Al8C3Si3 (C2/m)

The starting structure is that of Al4C3 (R-3m), with half of the C replaced by Si in one ordered arrangement.

How was it computed?
The geometry is from PBEsol (Quantum ESPRESSO, 60 Ry cutoff) under symmetry constraints. Values from the machine-learned potential PET-OMat-S follow a separate relaxation.

Computing times, on virtual CPUs of a shared server
Method | k-points | One run
PBEsol (Quantum ESPRESSO) | 9×5×9 | 2.7 min on 16 CPUs
r2SCAN (VASP) | 9×5×9 | not given
PET-OMat-S | n/a | under 1 s on 1 CPU
One run is the wall time to compute the 14-atom cell from scratch, at fixed geometry with those k-points, plus any analysis of its bands, orbitals and charges, which differs between methods.

A machine-learned potential finds that this structure, once disturbed, distorts and gains at least 38 meV per atom. The density of states is a broadened average over interpolated bands, and can be 20% or more from the value at the Fermi level itself. The formation energy's elemental references include diamond-cubic C.

Where are the atoms?
The crystal is monoclinic (C2/m). Its primitive cell in POSCAR format:
Al8C3Si3
1.0
0 3.2985 0
-1.0351 0 6.6528
9.909 -1.6493 -0.3544
C Al Si
3 8 3
Direct
0.1862 0.3666 0.3723
0 0 0
0.8138 0.6334 0.6277
0.3019 0.4764 0.6038
0.2089 0.098 0.4178
0.0811 0.3046 0.1621
0.4589 0.1297 0.9178
0.7911 0.902 0.5822
0.6981 0.5236 0.3962
0.5411 0.8703 0.0822
0.9189 0.6954 0.8379
0.3401 0.155 0.6802
0.6599 0.845 0.3198
0.5 0.5 0

What does the calculation predict?
Property | Method and value
Formation energy (eV/atom) | PBEsol gives 0.205, PET-OMat-S gives 0.168
Volume per atom (Å³) | PBEsol gives 15.45, PET-OMat-S gives 15.82
Bulk modulus (GPa) | PET-OMat-S gives 92
Density of states within 0.4 eV of E_F (states/eV per atom) | PBEsol gives 0.24

It has no band gap in PBEsol.

What is known of its stability?
At 0 K, PET-OMat-S finds it unstable, with imaginary vibration at the zone centre (down to 87i cm⁻¹). In PBEsol it is unstable against its elements.